Relaxed structures: Y4Ir7Pb6

A uniaxial stress strained Y4Ir7Pb6 along [001]. Positive strain is tensile. The atoms and the rest of the lattice relaxed, so that the only stress is the imposed one.

Y4Ir7Pb6 (Im-3m), -0.5% uniaxial strain along [001], relaxed in r2SCAN:
{"group": "I4/mmm", "cell": {"a": 8.885, "c": 8.829}, "sites": [["Ir", "2a", 0, 0, 0], ["Ir", "4d", 0, 0.5, 0.25], ["Ir", "8j", 0, 0.2503, 0.5], ["Pb", "4e", 0, 0, 0.3122], ["Pb", "8i", 0, 0.3119, 0], ["Y", "8f", 0.25, 0.25, 0.25]]}

Y4Ir7Pb6 (Im-3m), -0.5% uniaxial strain along [001], relaxed in PBEsol:
{"group": "I4/mmm", "cell": {"a": 8.822, "c": 8.766}, "sites": [["Ir", "2a", 0, 0, 0], ["Ir", "4d", 0, 0.5, 0.25], ["Ir", "8j", 0, 0.2503, 0.5], ["Pb", "4e", 0, 0, 0.3112], ["Pb", "8i", 0, 0.3108, 0], ["Y", "8f", 0.25, 0.25, 0.25]]}

Y4Ir7Pb6 (Im-3m), -0.5% uniaxial strain along [001], relaxed in HSE06:
{"group": "I4/mmm", "cell": {"a": 8.848, "c": 8.792}, "sites": [["Ir", "2a", 0, 0, 0], ["Ir", "4d", 0, 0.5, 0.25], ["Ir", "8j", 0, 0.2502, 0.5], ["Pb", "4e", 0, 0, 0.3122], ["Pb", "8i", 0, 0.3121, 0], ["Y", "8f", 0.25, 0.25, 0.25]]}

Y4Ir7Pb6 (Im-3m), +0.5% uniaxial strain along [001], relaxed in r2SCAN:
{"group": "I4/mmm", "cell": {"a": 8.861, "c": 8.918}, "sites": [["Ir", "2a", 0, 0, 0], ["Ir", "4d", 0, 0.5, 0.25], ["Ir", "8j", 0, 0.2498, 0.5], ["Pb", "4e", 0, 0, 0.3121], ["Pb", "8i", 0, 0.3122, 0], ["Y", "8f", 0.25, 0.25, 0.25]]}

Y4Ir7Pb6 (Im-3m), +0.5% uniaxial strain along [001], relaxed in PBEsol:
{"group": "I4/mmm", "cell": {"a": 8.798, "c": 8.854}, "sites": [["Ir", "2a", 0, 0, 0], ["Ir", "4d", 0, 0.5, 0.25], ["Ir", "8j", 0, 0.2497, 0.5], ["Pb", "4e", 0, 0, 0.3108], ["Pb", "8i", 0, 0.3112, 0], ["Y", "8f", 0.25, 0.25, 0.25]]}

Y4Ir7Pb6 (Im-3m), +0.5% uniaxial strain along [001], relaxed in HSE06:
{"group": "I4/mmm", "cell": {"a": 8.826, "c": 8.881}, "sites": [["Ir", "2a", 0, 0, 0], ["Ir", "4d", 0, 0.5, 0.25], ["Ir", "8j", 0, 0.2498, 0.5], ["Pb", "4e", 0, 0, 0.3122], ["Pb", "8i", 0, 0.3124, 0], ["Y", "8f", 0.25, 0.25, 0.25]]}

Y4Ir7Pb6 (Im-3m), +1% uniaxial strain along [001], relaxed in r2SCAN:
{"group": "I4/mmm", "cell": {"a": 8.85, "c": 8.962}, "sites": [["Ir", "2a", 0, 0, 0], ["Ir", "4d", 0, 0.5, 0.25], ["Ir", "8j", 0, 0.2495, 0.5], ["Pb", "4e", 0, 0, 0.312], ["Pb", "8i", 0, 0.3124, 0], ["Y", "8f", 0.25, 0.25, 0.25]]}

Y4Ir7Pb6 (Im-3m), +1% uniaxial strain along [001], relaxed in PBEsol:
{"group": "I4/mmm", "cell": {"a": 8.786, "c": 8.898}, "sites": [["Ir", "2a", 0, 0, 0], ["Ir", "4d", 0, 0.5, 0.25], ["Ir", "8j", 0, 0.2494, 0.5], ["Pb", "4e", 0, 0, 0.3107], ["Pb", "8i", 0, 0.3114, 0], ["Y", "8f", 0.25, 0.25, 0.25]]}

Y4Ir7Pb6 (Im-3m), +1% uniaxial strain along [001], relaxed in HSE06:
{"group": "I4/mmm", "cell": {"a": 8.815, "c": 8.925}, "sites": [["Ir", "2a", 0, 0, 0], ["Ir", "4d", 0, 0.5, 0.25], ["Ir", "8j", 0, 0.2496, 0.5], ["Pb", "4e", 0, 0, 0.3123], ["Pb", "8i", 0, 0.3125, 0], ["Y", "8f", 0.25, 0.25, 0.25]]}

Y4Ir7Pb6 (Im-3m), +1% uniaxial strain along [001], other dimensions held, relaxed in r2SCAN:
{"group": "I4/mmm", "cell": {"a": 8.873, "c": 8.962}, "sites": [["Ir", "2a", 0, 0, 0], ["Ir", "4d", 0, 0.5, 0.25], ["Ir", "8j", 0, 0.2496, 0.5], ["Pb", "4e", 0, 0, 0.3123], ["Pb", "8i", 0, 0.3126, 0], ["Y", "8f", 0.25, 0.25, 0.25]]}

Y4Ir7Pb6 (Im-3m), +1% uniaxial strain along [001], other dimensions held, relaxed in PBEsol:
{"group": "I4/mmm", "cell": {"a": 8.81, "c": 8.898}, "sites": [["Ir", "2a", 0, 0, 0], ["Ir", "4d", 0, 0.5, 0.25], ["Ir", "8j", 0, 0.2495, 0.5], ["Pb", "4e", 0, 0, 0.311], ["Pb", "8i", 0, 0.3115, 0], ["Y", "8f", 0.25, 0.25, 0.25]]}

Y4Ir7Pb6 (Im-3m), +1% uniaxial strain along [001], other dimensions held, relaxed in HSE06:
{"group": "I4/mmm", "cell": {"a": 8.837, "c": 8.925}, "sites": [["Ir", "2a", 0, 0, 0], ["Ir", "4d", 0, 0.5, 0.25], ["Ir", "8j", 0, 0.2497, 0.5], ["Pb", "4e", 0, 0, 0.3125], ["Pb", "8i", 0, 0.3127, 0], ["Y", "8f", 0.25, 0.25, 0.25]]}
